Relaxed structures: BaYAgSSe2

In BaYAgSSe2, a fraction x of the Y atoms was replaced by In. Every composition used one cell of 12 atoms with 2 of these sites, and the atoms and the lattice relaxed.

BaYAgSSe2 (Cmcm), relaxed in HSE06:
{"group": "Cmcm", "cell": {"a": 4.238, "b": 14.049, "c": 10.482}, "sites": [["Ag", "4c", 0, 0.4719, 0.75], ["Ba", "4c", 0, 0.2596, 0.25], ["S", "4c", 0, 0.0732, 0.75], ["Se", "8f", 0, 0.3624, 0.5489], ["Y", "4a", 0, 0, 0]]}

Ba2YInAg2S2Se4 (C2/m), relaxed in PBEsol:
{"group": "C2/m", "cell": {"a": 13.585, "b": 4.153, "c": 10.459, "beta": 90.76}, "sites": [["Ag", "4i", 0.0302, 0.5, 0.7383], ["Ba", "4i", 0.2424, 0.5, 0.2503], ["In", "2a", 0, 0, 0], ["S", "4i", 0.0724, 0, 0.249], ["Se", "4i", 0.1339, 0.5, 0.9554], ["Se", "4i", 0.1438, 0.5, 0.5457], ["Y", "2c", 0, 0, 0.5]]}

Ba2YInAg2S2Se4 (C2/m), relaxed in r2SCAN:
{"group": "C2/m", "cell": {"a": 13.875, "b": 4.208, "c": 10.59, "beta": 90.71}, "sites": [["Ag", "4i", 0.0302, 0.5, 0.7398], ["Ba", "4i", 0.2416, 0.5, 0.2501], ["In", "2a", 0, 0, 0], ["S", "4i", 0.072, 0, 0.2486], ["Se", "4i", 0.1314, 0.5, 0.9562], ["Se", "4i", 0.141, 0.5, 0.5464], ["Y", "2c", 0, 0, 0.5]]}

BaInAgSSe2 (Cmcm), unstable to distortion according to a learned potential, relaxed in PBEsol:
{"group": "Cmcm", "cell": {"a": 4.143, "b": 13.227, "c": 10.621}, "sites": [["Ag", "4c", 0, 0.4644, 0.75], ["Ba", "4c", 0, 0.2558, 0.25], ["In", "4a", 0, 0, 0], ["S", "4c", 0, 0.0709, 0.75], ["Se", "8f", 0, 0.3611, 0.5396]]}

BaInAgSSe2 (Cmcm), unstable to distortion according to a learned potential, relaxed in r2SCAN:
{"group": "Cmcm", "cell": {"a": 4.173, "b": 13.583, "c": 10.75}, "sites": [["Ag", "4c", 0, 0.4638, 0.75], ["Ba", "4c", 0, 0.2576, 0.25], ["In", "4a", 0, 0, 0], ["S", "4c", 0, 0.071, 0.75], ["Se", "8f", 0, 0.3647, 0.5397]]}
